Relaxed structures: MgSiN2

Films of MgSiN2 with (11-20) faces were cut to different thicknesses. Each has the bulk's composition, and bare surfaces. Indices refer to the conventional cell of the ordered crystal (P3m1). The in-plane lattice was held at the bulk's, and all atoms relaxed.

The (11-20) surface of MgSiN2 (P3m1), 10.8 Å film, relaxed in PBEsol:
28
Lattice="5.272 0 0 0 5.3416 0 0 0 22.2522" pbc="T T F"
N 3.641 4.514 6.165
Mg 2.697 2.761 6.343
N 0.735 2.818 6.92
Si 5.076 4.242 6.887
Mg 2.695 5.336 7.829
N 3.508 1.803 7.86
N 0.511 0.028 8.145
Si 5.162 1.796 8.072
Mg 2.63 2.622 9.485
N 3.429 4.452 9.481
Si 5.081 4.429 9.638
N 0.435 2.642 9.671
N 3.373 1.768 11.126
Si 5.03 1.78 11.126
N 0.433 5.313 11.126
Mg 2.629 5.283 11.126
N 0.435 2.642 12.581
Si 5.081 4.429 12.615
Mg 2.63 2.622 12.767
N 3.429 4.452 12.771
N 0.511 0.028 14.107
Si 5.162 1.796 14.18
N 3.508 1.803 14.392
Mg 2.695 5.336 14.423
N 0.735 2.818 15.332
Si 5.076 4.242 15.365
Mg 2.697 2.761 15.909
N 3.641 4.514 16.087
